TlHgGaF6 (P312)

The starting structure is a calculated one from the Alexandria database (agm005071488).

We optimised the atoms and lattice with plane-wave HSE06 in our DFT code, keeping the symmetry. For comparison we relaxed it with the machine-learned potential SevenNet-l3i5, the hybrid HISS (our DFT code) and PBEsol (our DFT code).

Computing times, on virtual CPUs of a shared AMD EPYC server
Method | k-points | One run
HSE06 (our DFT code) | 5×5×5 | 67 s on 2 CPUs
HSE06 (VASP) | 2×2×2 | not given
PBEsol (our DFT code) | 5×5×5 | 29 s on 1 CPU
r2SCAN (our DFT code) | 5×5×5 | 29 s on 1 CPU
r2SCAN+rVV10+SOC (our DFT code) | 5×5×5 | 70 s on 1 CPU
TASK (VASP) | 5×5×5 | not given
HISS (our DFT code) | 2×2×2 | 33 s on 1 CPU
SevenNet-l3i5 | n/a | under 1 s on 1 CPU
One run is the wall time to compute the 9-atom cell from scratch, at fixed geometry with those k-points, plus any analysis of its bands, orbitals and charges, which differs between methods. Semilocal runs correct the energies, forces and stresses of HSE06 (VASP) and HISS (our DFT code) for a coarse k-mesh, and a single run's time leaves them out.

HISS is a doubly range-separated hybrid on PBE, with exact exchange only at middle range.

Property | Method and value
Formation energy (eV/atom) | HSE06 gives −2.176, SevenNet-l3i5 gives −2.124, PBEsol gives −2.046
Mean static permittivity | PBEsol gives 9.8
Bulk modulus (GPa) | SevenNet-l3i5 gives 29, HISS gives 32, PBEsol gives 33
Mean electronic permittivity | PBEsol gives 2.73
Shear modulus (GPa) | SevenNet-l3i5 gives 9, HISS gives 10, PBEsol gives 9

At 0 K, PBEsol finds no imaginary vibration at the zone centre.

The crystal is trigonal, P312 (No. 149), with a = 5.748 Å, c = 5.848 Å. Its sites are F 6l (0.6488, 0.0516, 0.315); Ga 1f (2/3, 1/3, 1/2); Hg 1d (1/3, 2/3, 1/2); Tl 1a (0, 0, 0). Tl has 6 F at 2.86 Å; Ga has 6 F at 1.91 Å; Hg has 6 F at 2.31 Å.